Trigonal Ta3Zr2C3Si2 from first principles

Ta3Zr2C3Si2 was derived from Ta3Ti2C3Si2 (R3m; itself made from TaC by substitution) by replacing Ti by Zr.

Method
PBEsol: plane-wave DFT (VASP), gave the structure
PET-OMAD-S: machine-learned potential, relaxed for itself

Computing times, on virtual CPUs of a shared server
Method | k-points | One run
PBEsol (VASP) | 11×11×11 | 2.7 min on 6 CPUs
PET-OMAD-S | n/a | under 1 s on 1 CPU
One run is the wall time to compute the 10-atom cell from scratch, at fixed geometry with those k-points, plus any analysis of its bands, orbitals and charges, which differs between methods.

A machine-learned potential finds that this structure, once disturbed, distorts and gains at least 21 meV per atom. The density of states is a broadened average over interpolated bands, and can be 20% or more from the value at the Fermi level itself. The formation energy's elemental references include diamond-cubic C.

Structure
Trigonal, R3m (No. 160, hexagonal axes), with a = 3.198 Å, c = 47.445 Å
C 3a (0, 0, 0.7050), 3a (0, 0, 0.0924), 3a (0, 0, 0.8984)
Si 3a (0, 0, 0.4984), 3a (0, 0, 0.3060)
Zr 3a (0, 0, 0.7856), 3a (0, 0, 0.5929)
Ta 3a (0, 0, 0.0148), 3a (0, 0, 0.3990), 3a (0, 0, 0.2074)

Properties
Property | PBEsol | PET-OMAD-S
Formation energy (eV/atom) | −0.626 | −0.678
Volume per atom (Å³) | 14.00 | 13.94
Bulk modulus (GPa) | n/a | 183
Density of states at E_F (states/eV per atom) | 0.51 | n/a

It has no band gap in PBEsol, and the states at the Fermi level are mainly Ta d and Zr d.

Stability
At 0 K, PET-OMAD-S finds it unstable, with imaginary vibration in a supercell of 40 atoms (down to 101i cm⁻¹).